Crystal record: CdPbSeTe (P3m1)

CdPbSeTe was built from CdHgSeTe (P3m1; itself made from CdSe by substitution) by replacing Hg by Pb.

Structure relaxed by PBE in the program VASP. Also run on that structure: the hybrid HSE06 (VASP) and r2SCAN (GPAW). Relaxed separately: the machine-learned potential MACE-MPA-0.

Computing times, on virtual CPUs of a shared server
Method | k-points | One run
PBE (VASP) | 9×9×5 | not given
r2SCAN (GPAW) | 9×9×5 | 1.9 min on 4 CPUs
HSE06 (VASP) | 5×5×3 | not given
MACE-MPA-0 | n/a | under 1 s on 1 CPU
One run is the wall time to compute the 4-atom cell from scratch, at fixed geometry with those k-points, plus any analysis of its bands, orbitals and charges, which differs between methods.

A machine-learned potential finds that this structure, once disturbed, distorts and gains at least 44 meV per atom. Spin-orbit coupling is left out of the properties listed below, though the crystal holds Pb and Te. In PBE, the valence edge lies off the points of symmetry and was only roughly located, which at times puts the hole mass 10% or more off.

Property | Method and value
Band gap (eV) | PBE gives 0.79, HSE06 gives 1.29, r2SCAN gives 1.00
Formation energy (eV/atom) | PBE gives −0.389, MACE-MPA-0 gives −0.407
Volume per atom (Å³) | PBE gives 37.60, MACE-MPA-0 gives 37.96
Harmonic-mean electron mass (m_e) | PBE gives 0.361
Harmonic-mean hole mass (m_e) | PBE gives 0.43
Highest TO phonon at Γ (cm⁻¹) | PBE gives 156, MACE-MPA-0 gives 140

In PBE the gap is indirect; the valence edge is mainly Te p and Se p. Local-orbital revPBE+D3(BJ) in the program CP2K disagrees on the formation energy, giving −0.239 eV/atom.

At 0 K, PBE finds no imaginary vibration at the zone centre, though local-orbital revPBE+D3(BJ) in the program CP2K finds a vibration that is very soft or unstable.

The crystal is trigonal, P3m1 (No. 156), with a = 4.451 Å, c = 8.765 Å. Its sites are Se 1b (1/3, 2/3, 0.904); Cd 1a (0, 0, 0.992); Te 1a (0, 0, 0.333); Pb 1b (1/3, 2/3, 0.523). Cd has 3 Se at 2.68 and 1 Te at 2.98 Å.